Relaxed structures: Au2Ag3

In Au2Ag3, a fraction x of the Au atoms was replaced by Zn. Every composition used one cell of 5 atoms with 2 of these sites, and the atoms and the lattice relaxed.

Au2Ag3 (C2/m), relaxed in PBEsol:
{"group": "C2/m", "cell": {"a": 9.048, "b": 4.06, "c": 6.392, "beta": 134.45}, "sites": [["Ag", "2a", 0, 0, 0], ["Ag", "4i", 0.0997, 0.5, 0.8001], ["Au", "4i", 0.2001, 0, 0.6011]]}

ZnAuAg3 (Cm), relaxed in PBEsol:
{"group": "Cm", "cell": {"a": 8.929, "b": 4.022, "c": 6.314, "beta": 134.47}, "sites": [["Ag", "2a", 0.1001, 0.5, 0.7975], ["Ag", "2a", 0.3998, 0, 0.1969], ["Ag", "2a", 0.4989, 0.5, 0.0022], ["Au", "2a", 0.3037, 0.5, 0.4095], ["Zn", "2a", 0.1976, 0, 0.5938]]}

Zn2Ag3 (C2/m), relaxed in PBEsol:
{"group": "C2/m", "cell": {"a": 8.372, "b": 4.077, "c": 5.868, "beta": 129.27}, "sites": [["Ag", "2a", 0, 0, 0], ["Ag", "4i", 0.2071, 0, 0.6228], ["Zn", "4i", 0.0916, 0.5, 0.7876]]}
